Relaxed structures: TaCo5

Films of TaCo5 with (100) faces were cut to different thicknesses. Each has the bulk's composition, and bare surfaces. The in-plane lattice was held at the bulk's, and all atoms relaxed.

TaCo5 (Cmmm), spin-polarized, relaxed in r2SCAN:
{"group": "Cmmm", "cell": {"a": 3.56, "b": 10.992, "c": 3.575}, "sites": [["Co", "2c", 0, 0.5, 0.5], ["Co", "4i", 0, 0.3246, 0], ["Co", "4j", 0, 0.1748, 0.5], ["Ta", "2a", 0, 0, 0]]}

TaCo5 (Cmmm), spin-polarized, relaxed in PBEsol:
{"group": "Cmmm", "cell": {"a": 3.554, "b": 10.724, "c": 3.547}, "sites": [["Co", "2c", 0, 0.5, 0.5], ["Co", "4i", 0, 0.3258, 0], ["Co", "4j", 0, 0.1749, 0.5], ["Ta", "2a", 0, 0, 0]]}

TaCo5 (Cmmm), spin-polarized, relaxed in r2SCAN+rVV10:
{"group": "Cmmm", "cell": {"a": 3.549, "b": 10.949, "c": 3.565}, "sites": [["Co", "2c", 0, 0.5, 0.5], ["Co", "4i", 0, 0.3245, 0], ["Co", "4j", 0, 0.1748, 0.5], ["Ta", "2a", 0, 0, 0]]}

The (100) surface of TaCo5 (Cmmm), 3.6 Å film, spin-polarized, relaxed in r2SCAN:
12
Lattice="10.9923 0 0 0 3.5753 0 0 0 14.7769" pbc="T T F"
Ta 5.496 0 6.359
Co 1.815 0 6.575
Co 9.177 0 6.575
Co 0 1.788 6.649
Co 3.592 1.788 6.578
Co 7.4 1.788 6.578
Co 5.496 1.788 8.128
Co 3.681 0 8.202
Co 7.312 0 8.202
Co 1.904 1.788 8.199
Co 9.088 1.788 8.199
Ta 0 0 8.418

The (100) surface of TaCo5 (Cmmm), 3.6 Å film, spin-polarized, relaxed in PBEsol:
12
Lattice="10.7244 0 0 0 3.5469 0 0 0 14.7769" pbc="T T F"
Ta 5.362 0 6.287
Co 3.474 1.773 6.565
Co 7.25 1.773 6.565
Co 1.743 0 6.707
Co 8.982 0 6.707
Co 0 1.773 6.832
Co 5.362 1.773 7.945
Co 3.62 0 8.07
Co 7.105 0 8.07
Co 1.888 1.773 8.212
Co 8.836 1.773 8.212
Ta 0 0 8.49

The (100) surface of TaCo5 (Cmmm), 3.6 Å film, spin-polarized, relaxed in r2SCAN+rVV10:
12
Lattice="10.9508 0 0 0 3.5641 0 0 0 14.7769" pbc="T T F"
Ta 5.475 0 6.367
Co 1.818 0 6.564
Co 9.133 0 6.564
Co 0 1.782 6.616
Co 3.584 1.782 6.585
Co 7.367 1.782 6.585
Co 3.657 0 8.213
Co 7.294 0 8.213
Co 1.891 1.782 8.192
Co 5.475 1.782 8.161
Co 9.06 1.782 8.192
Ta 0 0 8.41

The (100) surface of TaCo5 (Cmmm), 5.3 Å film, spin-polarized, relaxed in r2SCAN:
18
Lattice="10.9923 0 0 0 3.5753 0 0 0 16.5537" pbc="T T F"
Co 0 1.788 6.394
Co 1.899 0 6.49
Ta 5.496 0 6.48
Co 9.094 0 6.49
Co 3.604 1.788 6.639
Co 7.389 1.788 6.639
Ta 0 0 8.277
Co 3.651 0 8.277
Co 7.342 0 8.277
Co 1.886 1.788 8.277
Co 5.496 1.788 8.277
Co 9.106 1.788 8.277
Co 3.604 1.788 9.915
Co 7.389 1.788 9.915
Co 1.899 0 10.064
Ta 5.496 0 10.074
Co 9.094 0 10.064
Co 0 1.788 10.159

The (100) surface of TaCo5 (Cmmm), 5.3 Å film, spin-polarized, relaxed in PBEsol:
18
Lattice="10.7244 0 0 0 3.5469 0 0 0 16.5537" pbc="T T F"
Co 1.897 0 6.536
Ta 5.362 0 6.451
Co 8.827 0 6.536
Co 0 1.773 6.499
Co 3.549 1.773 6.636
Co 7.175 1.773 6.636
Ta 0 0 8.277
Co 3.561 0 8.277
Co 7.164 0 8.277
Co 1.862 1.773 8.277
Co 5.362 1.773 8.277
Co 8.863 1.773 8.277
Co 3.549 1.773 9.918
Co 7.175 1.773 9.918
Co 1.897 0 10.018
Co 8.827 0 10.018
Ta 5.362 0 10.103
Co 0 1.773 10.055

The (100) surface of TaCo5 (Cmmm), 5.3 Å film, spin-polarized, relaxed in r2SCAN+rVV10:
18
Lattice="10.9508 0 0 0 3.5641 0 0 0 16.5537" pbc="T T F"
Co 0 1.782 6.394
Co 1.892 0 6.489
Ta 5.475 0 6.476
Co 9.059 0 6.489
Co 3.589 1.782 6.641
Co 7.362 1.782 6.641
Ta 0 0 8.277
Co 3.635 0 8.277
Co 7.315 0 8.277
Co 1.878 1.782 8.277
Co 5.475 1.782 8.277
Co 9.072 1.782 8.277
Co 3.589 1.782 9.913
Co 7.362 1.782 9.913
Co 1.892 0 10.064
Ta 5.475 0 10.078
Co 9.059 0 10.064
Co 0 1.782 10.16

The (100) surface of TaCo5 (Cmmm), 7.1 Å film, spin-polarized, relaxed in r2SCAN:
24
Lattice="10.9923 0 0 0 3.5753 0 0 0 18.3306" pbc="T T F"
Co 0 1.788 6.355
Co 1.864 0 6.487
Ta 5.496 0 6.498
Co 9.129 0 6.487
Co 3.556 1.788 6.621
Co 7.436 1.788 6.621
Ta 0 0 8.245
Co 5.496 1.788 8.19
Co 3.599 0 8.258
Co 7.394 0 8.258
Co 1.887 1.788 8.337
Co 9.105 1.788 8.337
Co 3.609 1.788 9.994
Co 7.383 1.788 9.994
Co 1.897 0 10.073
Ta 5.496 0 10.086
Co 9.095 0 10.073
Co 0 1.788 10.14
Co 1.94 1.788 11.709
Co 9.052 1.788 11.709
Ta 0 0 11.833
Co 3.633 0 11.844
Co 7.36 0 11.844
Co 5.496 1.788 11.975

The (100) surface of TaCo5 (Cmmm), 7.1 Å film, spin-polarized, relaxed in PBEsol:
24
Lattice="10.7244 0 0 0 3.5469 0 0 0 18.3306" pbc="T T F"
Ta 5.362 0 6.479
Co 0 1.773 6.503
Co 1.884 0 6.56
Co 8.84 0 6.56
Co 3.515 1.773 6.641
Co 7.209 1.773 6.641
Co 5.362 1.773 8.211
Ta 0 0 8.259
Co 3.533 0 8.258
Co 7.191 0 8.258
Co 1.858 1.773 8.292
Co 8.866 1.773 8.292
Co 3.504 1.773 10.038
Co 7.221 1.773 10.038
Co 1.829 0 10.073
Ta 5.362 0 10.072
Co 8.895 0 10.073
Co 0 1.773 10.119
Co 1.847 1.773 11.69
Co 8.877 1.773 11.69
Co 3.478 0 11.771
Co 7.246 0 11.771
Co 5.362 1.773 11.827
Ta 0 0 11.852

The (100) surface of TaCo5 (Cmmm), 7.1 Å film, spin-polarized, relaxed in r2SCAN+rVV10:
24
Lattice="10.9508 0 0 0 3.5641 0 0 0 18.3306" pbc="T T F"
Co 0 1.782 6.359
Co 1.857 0 6.488
Ta 5.475 0 6.495
Co 9.094 0 6.488
Co 3.542 1.782 6.625
Co 7.408 1.782 6.625
Ta 0 0 8.247
Co 5.475 1.782 8.195
Co 3.585 0 8.259
Co 7.366 0 8.259
Co 1.881 1.782 8.339
Co 9.07 1.782 8.339
Co 3.595 1.782 9.991
Co 7.356 1.782 9.991
Co 1.891 0 10.071
Ta 5.475 0 10.084
Co 9.06 0 10.071
Co 0 1.782 10.136
Co 1.933 1.782 11.705
Co 9.018 1.782 11.705
Ta 0 0 11.835
Co 3.618 0 11.843
Co 7.332 0 11.843
Co 5.475 1.782 11.972
